Computed properties of Mo4Re (I4/m)

This crystal was built from Mo4Cr (I4/m) by replacing Cr by Re.

We optimised the atoms and lattice with plane-wave r2SCAN in VASP, keeping the symmetry. We then ran LDA (GPAW) on the result. For comparison we relaxed it with PBEsol (Quantum ESPRESSO) and the machine-learned potential PET-OMat-S.

Computing times, on virtual CPUs of a shared Intel Xeon server
Method | k-points | One run
r2SCAN (VASP) | 12×12×12 | not given
r2SCAN (GPAW) | 12×12×12 | 9.8 min on 8 CPUs
PBEsol (Quantum ESPRESSO) | 12×12×12 | not given
LDA (GPAW) | 12×12×12 | 5.3 min on 4 CPUs
TM (VASP) | 12×12×12 | not given
rSCAN (VASP) | 12×12×12 | not given
PET-OMat-S | n/a | under 1 s on 1 CPU
One run is the wall time to compute the 5-atom cell from scratch, at fixed geometry with those k-points, plus any analysis of its bands, orbitals and charges, which differs between methods.

The density of states is a broadened average over interpolated bands, and can be 20% or more from the value at the Fermi level itself.

{"space_group": "I4/m (No. 87)", "abc_angstrom": [7.025, 7.025, 3.142], "angles": [90, 90, 90], "sites": [["Re", "2a", 0, 0, 0], ["Mo", "8h", 0.1999, 0.3974, 0]]}

Property | Method and value
Formation energy (eV/atom) | r2SCAN gives 0.016, PBEsol gives 0.031, PET-OMat-S gives 0.022
Volume per atom (Å³) | r2SCAN gives 15.51, PBEsol gives 15.19, PET-OMat-S gives 15.63
Bulk modulus (GPa) | PET-OMat-S gives 262
Density of states at E_F (states/eV per atom) | r2SCAN gives 0.76, PBEsol gives 0.82, LDA gives 0.85

It has no band gap in r2SCAN, and the states at the Fermi level are mainly Mo d and Re d.

At 0 K, PET-OMat-S finds no imaginary vibration in a supercell of 40 atoms.